Relaxed structures: MoMnGaN

One point defect at a time was put into MoMnGaN: Mo-on-Mn antisite; Mn-on-Ga antisite. The perfect cell has 32 atoms. Its lattice was held, and the atoms relaxed.

MoMnGaN (P-3m1), spin-polarized, relaxed in PBEsol:
{"group": "P-3m1", "cell": {"a": 2.835, "c": 13.204}, "sites": [["Ga", "2d", "1/3", "2/3", 0.7298], ["Mn", "2d", "1/3", "2/3", 0.423], ["Mo", "2d", "1/3", "2/3", 0.104], ["N", "1a", 0, 0, 0], ["N", "1b", 0, 0, 0.5]]}

A neutral Mo-on-Mn antisite in MoMnGaN (P-3m1), 32-atom cell, spin-polarized, relaxed in PBEsol:
{"group": "P3m1", "cell": {"a": 5.67, "c": 13.204}, "sites": [["Ga", "1a", 0, 0, 0.7311], ["Ga", "1c", "2/3", "1/3", 0.2677], ["Ga", "3d", 0.0032, 0.5016, 0.7318], ["Ga", "3d", 0.1678, 0.3357, 0.2653], ["Mn", "1c", "2/3", "1/3", 0.5849], ["Mn", "3d", 0.1682, 0.3364, 0.5796], ["Mn", "3d", 0.5007, 0.0013, 0.4202], ["Mo", "1a", 0, 0, 0.0998], ["Mo", "1a", 0, 0, 0.4228], ["Mo", "1c", "2/3", "1/3", 0.8949], ["Mo", "3d", 0.1671, 0.3343, 0.8961], ["Mo", "3d", 0.5007, 0.0014, 0.1022], ["N", "1b", "1/3", "2/3", 0.4998], ["N", "1b", "1/3", "2/3", 0.9994], ["N", "3d", 0.3354, 0.1677, 0.9984], ["N", "3d", 0.3463, 0.1732, 0.5062]]}

A neutral Mn-on-Ga antisite in MoMnGaN (P-3m1), 32-atom cell, spin-polarized, relaxed in PBEsol:
{"group": "P3m1", "cell": {"a": 5.67, "c": 13.204}, "sites": [["Ga", "1c", "2/3", "1/3", 0.2696], ["Ga", "3d", 0.0029, 0.5014, 0.7306], ["Ga", "3d", 0.1658, 0.3316, 0.2698], ["Mn", "1a", 0, 0, 0.4227], ["Mn", "1a", 0, 0, 0.7313], ["Mn", "1c", "2/3", "1/3", 0.5773], ["Mn", "3d", 0.1673, 0.3347, 0.5757], ["Mn", "3d", 0.5004, 0.0009, 0.4208], ["Mo", "1a", 0, 0, 0.1037], ["Mo", "1c", "2/3", "1/3", 0.8956], ["Mo", "3d", 0.0008, 0.5004, 0.1046], ["Mo", "3d", 0.1654, 0.3308, 0.8978], ["N", "1b", "1/3", "2/3", 0.0014], ["N", "1b", "1/3", "2/3", 0.497], ["N", "3d", 0.3336, 0.1668, 0.5003], ["N", "3d", 0.3366, 0.1683, 0.0009]]}
